Relaxed structures: Cu2CdSiTe4

In Cu2CdSiTe4, one Cd atom in 4 was replaced by Ge or As. All runs used one cell of 32 atoms, in which the atoms and the lattice relaxed.

Cu2CdSiTe4 (I-42m), relaxed in SG4 (VASP):
{"group": "I-42m", "cell": {"a": 6.097, "c": 11.701}, "sites": [["Cd", "2a", 0, 0, 0], ["Cu", "4d", 0, 0.5, 0.25], ["Si", "2b", 0, 0, 0.5], ["Te", "8i", 0.2304, 0.2304, 0.364]]}

Cu2CdSiTe4 (I-42m), relaxed in r2SCAN0 (our DFT code):
{"group": "I-42m", "cell": {"a": 6.135, "c": 11.849}, "sites": [["Cd", "2a", 0, 0, 0], ["Cu", "4d", 0, 0.5, 0.25], ["Si", "2b", 0, 0, 0.5], ["Te", "8i", 0.2282, 0.2282, 0.3677]]}

Ge substituting for Cd in Cu2CdSiTe4 (I-42m), 1 in 4, relaxed in r2SCAN (our DFT code):
{"group": "I-4m2", "cell": {"a": 8.735, "c": 23.594}, "sites": [["Cd", "2b", 0, 0, 0.5], ["Cd", "2c", 0, 0.5, 0.25], ["Cd", "2d", 0, 0.5, 0.75], ["Cu", "16j", 0.2491, 0.2503, 0.3749], ["Ge", "2a", 0, 0, 0], ["Si", "4e", 0, 0, 0.25], ["Si", "4f", 0, 0.5, 0.5005], ["Te", "8i", 0, 0.2293, 0.6827], ["Te", "8i", 0, 0.2295, 0.1827], ["Te", "8i", 0, 0.2709, 0.433], ["Te", "8i", 0, 0.2744, 0.9314]]}

Ge substituting for Cd in Cu2CdSiTe4 (I-42m), 1 in 4, relaxed in PBEsol (our DFT code):
{"group": "I-4m2", "cell": {"a": 8.659, "c": 23.37}, "sites": [["Cd", "2b", 0, 0, 0.5], ["Cd", "2c", 0, 0.5, 0.25], ["Cd", "2d", 0, 0.5, 0.75], ["Cu", "16j", 0.2492, 0.2505, 0.1251], ["Ge", "2a", 0, 0, 0], ["Si", "4e", 0, 0, 0.2503], ["Si", "4f", 0, 0.5, 0.5003], ["Te", "8i", 0, 0.2308, 0.1822], ["Te", "8i", 0, 0.2315, 0.6818], ["Te", "8i", 0, 0.2691, 0.4321], ["Te", "8i", 0, 0.2718, 0.9312]]}

Ge substituting for Cd in Cu2CdSiTe4 (I-42m), 1 in 4, relaxed in SG4 (VASP):
{"group": "I-4m2", "cell": {"a": 8.668, "c": 23.323}, "sites": [["Cd", "2b", 0, 0, 0.5], ["Cd", "2c", 0, 0.5, 0.25], ["Cd", "2d", 0, 0.5, 0.75], ["Cu", "16j", 0.2492, 0.2505, 0.3749], ["Ge", "2a", 0, 0, 0], ["Si", "4e", 0, 0, 0.2502], ["Si", "4f", 0, 0.5, 0.5005], ["Te", "8i", 0, 0.2302, 0.182], ["Te", "8i", 0, 0.2306, 0.6818], ["Te", "8i", 0, 0.2701, 0.4322], ["Te", "8i", 0, 0.2731, 0.9308]]}

Ge substituting for Cd in Cu2CdSiTe4 (I-42m), 1 in 4, relaxed in r2SCAN+D3(BJ)-ATM (our DFT code):
{"group": "I-4m2", "cell": {"a": 8.697, "c": 23.462}, "sites": [["Cd", "2b", 0, 0, 0.5], ["Cd", "2c", 0, 0.5, 0.25], ["Cd", "2d", 0, 0.5, 0.75], ["Cu", "16j", 0.2489, 0.2503, 0.3748], ["Ge", "2a", 0, 0, 0], ["Si", "4e", 0, 0, 0.2499], ["Si", "4f", 0, 0.5, 0.5006], ["Te", "8i", 0, 0.2295, 0.6827], ["Te", "8i", 0, 0.2298, 0.1826], ["Te", "8i", 0, 0.2707, 0.4329], ["Te", "8i", 0, 0.2745, 0.9312]]}

Ge substituting for Cd in Cu2CdSiTe4 (I-42m), 1 in 4, relaxed in HSE06 (our DFT code) (doubtful: the k-mesh, or the interpolation on it, may be too coarse):
{"group": "I-4m2", "cell": {"a": 8.758, "c": 23.736}, "sites": [["Cd", "2b", 0, 0, 0.5], ["Cd", "2c", 0, 0.5, 0.25], ["Cd", "2d", 0, 0.5, 0.75], ["Cu", "16j", 0.2475, 0.25, 0.3746], ["Ge", "2a", 0, 0, 0], ["Si", "4e", 0, 0, 0.2496], ["Si", "4f", 0, 0.5, 0.5014], ["Te", "8i", 0, 0.2272, 0.6841], ["Te", "8i", 0, 0.2285, 0.1835], ["Te", "8i", 0, 0.273, 0.4345], ["Te", "8i", 0, 0.2773, 0.9312]]}

Ge substituting for Cd in Cu2CdSiTe4 (I-42m), 1 in 4, relaxed in r2SCAN0 (our DFT code) (doubtful: the k-mesh, or the interpolation on it, may be too coarse):
{"group": "I-4m2", "cell": {"a": 8.717, "c": 23.634}, "sites": [["Cd", "2b", 0, 0, 0.5], ["Cd", "2c", 0, 0.5, 0.25], ["Cd", "2d", 0, 0.5, 0.75], ["Cu", "16j", 0.2475, 0.2499, 0.3746], ["Ge", "2a", 0, 0, 0], ["Si", "4e", 0, 0, 0.2495], ["Si", "4f", 0, 0.5, 0.5013], ["Te", "8i", 0, 0.2272, 0.6843], ["Te", "8i", 0, 0.2286, 0.1837], ["Te", "8i", 0, 0.2729, 0.4346], ["Te", "8i", 0, 0.2773, 0.9313]]}

As substituting for Cd in Cu2CdSiTe4 (I-42m), 1 in 4, spin-polarized, relaxed in r2SCAN (our DFT code):
{"group": "I-4m2", "cell": {"a": 8.781, "c": 23.289}, "sites": [["As", "2a", 0, 0, 0], ["Cd", "2b", 0, 0, 0.5], ["Cd", "2c", 0, 0.5, 0.25], ["Cd", "2d", 0, 0.5, 0.75], ["Cu", "16j", 0.2476, 0.2486, 0.8756], ["Si", "4e", 0, 0, 0.2514], ["Si", "4f", 0, 0.5, 0.0009], ["Te", "8i", 0, 0.2281, 0.183], ["Te", "8i", 0, 0.2318, 0.6813], ["Te", "8i", 0, 0.2707, 0.4319], ["Te", "8i", 0, 0.271, 0.9346]]}

As substituting for Cd in Cu2CdSiTe4 (I-42m), 1 in 4, spin-polarized, relaxed in PBEsol (our DFT code):
{"group": "I-4m2", "cell": {"a": 8.696, "c": 23.133}, "sites": [["As", "2a", 0, 0, 0], ["Cd", "2b", 0, 0, 0.5], ["Cd", "2c", 0, 0.5, 0.25], ["Cd", "2d", 0, 0.5, 0.75], ["Cu", "16j", 0.2482, 0.2482, 0.8754], ["Si", "4e", 0, 0, 0.2516], ["Si", "4f", 0, 0.5, 0.0007], ["Te", "8i", 0, 0.2297, 0.1825], ["Te", "8i", 0, 0.234, 0.6805], ["Te", "8i", 0, 0.2692, 0.4314], ["Te", "8i", 0, 0.2695, 0.9334]]}

As substituting for Cd in Cu2CdSiTe4 (I-42m), 1 in 4, spin-polarized, relaxed in r2SCAN+D3(BJ)-ATM (our DFT code):
{"group": "I-4m2", "cell": {"a": 8.745, "c": 23.137}, "sites": [["As", "2a", 0, 0, 0], ["Cd", "2b", 0, 0, 0.5], ["Cd", "2c", 0, 0.5, 0.25], ["Cd", "2d", 0, 0.5, 0.75], ["Cu", "16j", 0.2475, 0.2485, 0.8756], ["Si", "4e", 0, 0, 0.2514], ["Si", "4f", 0, 0.5, 0.0009], ["Te", "8i", 0, 0.2283, 0.1829], ["Te", "8i", 0, 0.2321, 0.6812], ["Te", "8i", 0, 0.2705, 0.4319], ["Te", "8i", 0, 0.2708, 0.9345]]}

As substituting for Cd in Cu2CdSiTe4 (I-42m), 1 in 4, spin-polarized, relaxed in HSE06 (our DFT code):
{"group": "I-4m2", "cell": {"a": 8.815, "c": 23.301}, "sites": [["As", "2a", 0, 0, 0], ["Cd", "2b", 0, 0, 0.5], ["Cd", "2c", 0, 0.5, 0.25], ["Cd", "2d", 0, 0.5, 0.75], ["Cu", "16j", 0.2462, 0.2481, 0.8759], ["Si", "4e", 0, 0, 0.2515], ["Si", "4f", 0, 0.5, 0.0018], ["Te", "8i", 0, 0.2263, 0.184], ["Te", "8i", 0, 0.2301, 0.682], ["Te", "8i", 0, 0.2711, 0.9374], ["Te", "8i", 0, 0.2716, 0.4323]]}

As substituting for Cd in Cu2CdSiTe4 (I-42m), 1 in 4, spin-polarized, relaxed in r2SCAN0 (our DFT code):
{"group": "I-4m2", "cell": {"a": 8.777, "c": 23.187}, "sites": [["As", "2a", 0, 0, 0], ["Cd", "2b", 0, 0, 0.5], ["Cd", "2c", 0, 0.5, 0.25], ["Cd", "2d", 0, 0.5, 0.75], ["Cu", "16j", 0.2461, 0.2484, 0.876], ["Si", "4e", 0, 0, 0.2514], ["Si", "4f", 0, 0.5, 0.002], ["Te", "8i", 0, 0.2263, 0.184], ["Te", "8i", 0, 0.2299, 0.6823], ["Te", "8i", 0, 0.2714, 0.4324], ["Te", "8i", 0, 0.2721, 0.9375]]}
